Relaxed structures: Ta2HfAlC2

In Ta2HfAlC2, one Al atom in 6 (next to 6 Al and 6 Ta) was replaced by Si, Ga or Sn. All runs used one cell of 36 atoms, in which the atoms and the lattice relaxed.

Ta2HfAlC2 (P-6m2), relaxed in PBE (VASP):
{"group": "P-6m2", "cell": {"a": 3.19, "c": 19.143}, "sites": [["Al", "1a", 0, 0, 0], ["Al", "1b", 0, 0, 0.5], ["C", "2h", "1/3", "2/3", 0.3123], ["C", "2i", "2/3", "1/3", 0.1759], ["Hf", "2i", "2/3", "1/3", 0.3776], ["Ta", "2g", 0, 0, 0.244], ["Ta", "2h", "1/3", "2/3", 0.1155]]}

Si substituting for Al (next to 6 Al and 6 Ta) in Ta2HfAlC2 (P-6m2), 1 in 6, relaxed in PBE (VASP):
{"group": "P-62m", "cell": {"a": 5.537, "c": 18.938}, "sites": [["Al", "1b", 0, 0, 0.5], ["Al", "2c", "1/3", "2/3", 0], ["Al", "2d", "1/3", "2/3", 0.5], ["C", "6i", 0, 0.3333, 0.3106], ["C", "6i", 0, 0.6655, 0.173], ["Hf", "6i", 0, 0.6664, 0.3761], ["Si", "1a", 0, 0, 0], ["Ta", "2e", 0, 0, 0.2422], ["Ta", "4h", "1/3", "2/3", 0.2413], ["Ta", "6i", 0, 0.3285, 0.1118]]}

Ga substituting for Al (next to 6 Al and 6 Ta) in Ta2HfAlC2 (P-6m2), 1 in 6, relaxed in PBE (VASP):
{"group": "P-62m", "cell": {"a": 5.533, "c": 19.078}, "sites": [["Al", "1b", 0, 0, 0.5], ["Al", "2c", "1/3", "2/3", 0], ["Al", "2d", "1/3", "2/3", 0.5], ["C", "6i", 0, 0.3333, 0.3119], ["C", "6i", 0, 0.6666, 0.1752], ["Ga", "1a", 0, 0, 0], ["Hf", "6i", 0, 0.6666, 0.3772], ["Ta", "2e", 0, 0, 0.2434], ["Ta", "4h", "1/3", "2/3", 0.2433], ["Ta", "6i", 0, 0.333, 0.1148]]}

Sn substituting for Al (next to 6 Al and 6 Ta) in Ta2HfAlC2 (P-6m2), 1 in 6, relaxed in PBE (VASP):
{"group": "P-62m", "cell": {"a": 5.541, "c": 19.221}, "sites": [["Al", "1b", 0, 0, 0.5], ["Al", "2c", "1/3", "2/3", 0], ["Al", "2d", "1/3", "2/3", 0.5], ["C", "6i", 0, 0.3334, 0.3134], ["C", "6i", 0, 0.6677, 0.1776], ["Hf", "6i", 0, 0.6666, 0.378], ["Sn", "1a", 0, 0, 0], ["Ta", "2e", 0, 0, 0.2455], ["Ta", "4h", "1/3", "2/3", 0.2455], ["Ta", "6i", 0, 0.3358, 0.118]]}
